Relaxed structures: Ti3Nb3Al2C4

The amount of Zn in Ti3Nb3Al2C4 was varied, by putting it in place of one Al atom in cells of 36 and 24 atoms. In each cell the atoms and the lattice relaxed.

Zn substituting for Al in Ti3Nb3Al2C4 (P-3m1), 16.7% Zn, relaxed in PBE (VASP):
{"group": "P31m", "cell": {"a": 5.384, "c": 18.903}, "sites": [["Al", "1a", 0, 0, 0.7449], ["Al", "2b", "1/3", "2/3", 0.2544], ["Al", "2b", "1/3", "2/3", 0.7449], ["C", "3c", 0, 0.3338, 0.4314], ["C", "3c", 0, 0.3344, 0.0712], ["C", "3c", 0, 0.6667, 0.5679], ["C", "3c", 0, 0.6669, 0.9294], ["Nb", "1a", 0, 0, 0.0002], ["Nb", "2b", "1/3", "2/3", 0], ["Nb", "3c", 0, 0.3333, 0.8654], ["Nb", "3c", 0, 0.666, 0.1343], ["Ti", "1a", 0, 0, 0.5001], ["Ti", "2b", "1/3", "2/3", 0.5001], ["Ti", "3c", 0, 0.3334, 0.6246], ["Ti", "3c", 0, 0.6671, 0.3756], ["Zn", "1a", 0, 0, 0.2563]]}

Zn substituting for Al in Ti3Nb3Al2C4 (P-3m1), 25% Zn, relaxed in PBE (VASP):
24
Lattice="1.5545 -2.6924 0 1.5545 2.6924 0 0 0 37.7708" pbc="T T T"
Nb 0 0 0.006
C 1.554 -0.897 1.34
Nb 1.554 0.897 2.556
Al 0 0 4.831
Ti 1.554 0.897 7.102
C 1.554 -0.897 8.176
Ti 0 0 9.456
C 1.554 0.897 10.762
Ti 1.554 -0.897 11.805
Zn 0 0 14.067
Nb 1.554 -0.897 16.347
C 1.554 0.897 17.52
Nb 0 0 18.868
C 1.554 -0.897 20.206
Nb 1.554 0.897 21.415
Al 0 0 23.688
Ti 1.554 0.897 25.965
C 1.554 -0.897 27.033
Ti 0 0 28.32
C 1.554 0.897 29.607
Ti 1.554 -0.897 30.675
Al 0 0 32.952
Nb 1.554 -0.897 35.226
C 1.554 0.897 36.442
